Crystal record: C6Cl4F8N2O6 (P-1)

C6Cl4F8N2O6 was derived from C6H4F8N2O6 (P-1) by replacing H by Cl.

Method
Structure relaxed by r2SCAN+D3(BJ) in a DFT program. Relaxed separately: the hybrid HSE06+D3(BJ).

Computing times, on virtual CPUs of a shared AMD EPYC server
Method | k-points | One run
r2SCAN+D3(BJ) | 4×3×2 | 71 s on 1 CPU
r2SCAN | 4×3×2 | 35 s on 1 CPU
PBE0-1/3+SOC | 2×2×1 | 2.5 min on 2 CPUs
HSE06+D3(BJ) | 3×3×2 | 76 s on 2 CPUs
One run is the wall time to compute the 26-atom cell from scratch, at fixed geometry with those k-points, plus any analysis of its bands, orbitals and charges, which differs between methods. Semilocal runs correct the energies, forces and stresses of HSE06+D3(BJ) for a coarse k-mesh, and a single run's time leaves them out.

An atom moved by 1.0 Å as the cell relaxed, so its bonds may not be those that it was built with. The cell's proportions changed by 49% as it relaxed. The formation energy's elemental references include diamond-cubic C. HSE06+D3(BJ): In tests on layered crystals, this functional made a layer's own lattice about 1% too small, and put the layers about 3% too close. The HSE06+D3(BJ) k-mesh is coarse, which can put its gap about 0.05 eV off.

Structure
The crystal is triclinic, P-1 (No. 2), with a = 5.579 Å, b = 6.094 Å, c = 11.801 Å, α = 100.3°, β = 93.6°, γ = 104.7°. Its sites are Cl 2i (0.393, 0.112, 0.6714), 2i (0.616, 0.246, 0.1910); C 2i (0.005, 0.274, 0.3530), 2i (0.799, 0.094, 0.2599), 2i (0.090, 0.618, 0.5325); N 2i (0.198, 0.193, 0.9203); O 2i (0.582, 0.753, 0.0727), 2i (0.059, 0.001, 0.8149), 2i (0.049, 0.251, 0.9764); F 2i (0.170, 0.166, 0.3856), 2i (0.110, 0.770, 0.4622), 2i (0.315, 0.582, 0.5548), 2i (0.124, 0.442, 0.3003).

Stability
At 0 K, rVV10 in a DFT program finds no imaginary vibration at the zone centre.

Properties
Property | Method and value
Band gap (eV) | r2SCAN+D3(BJ) gives 4.00, HSE06+D3(BJ) gives 5.71
Formation energy (eV/atom) | r2SCAN+D3(BJ) gives −0.845, HSE06+D3(BJ) gives −0.801
Volume per atom (Å³) | r2SCAN+D3(BJ) gives 14.59, HSE06+D3(BJ) gives 15.19

In r2SCAN+D3(BJ) the gap is indirect; the valence edge is mainly Cl p and F p; the conduction edge is mainly O p and N p. The machine-learned potential SevenNet-l3i5+D3(BJ) has no result, as it relaxes the crystal to another structure.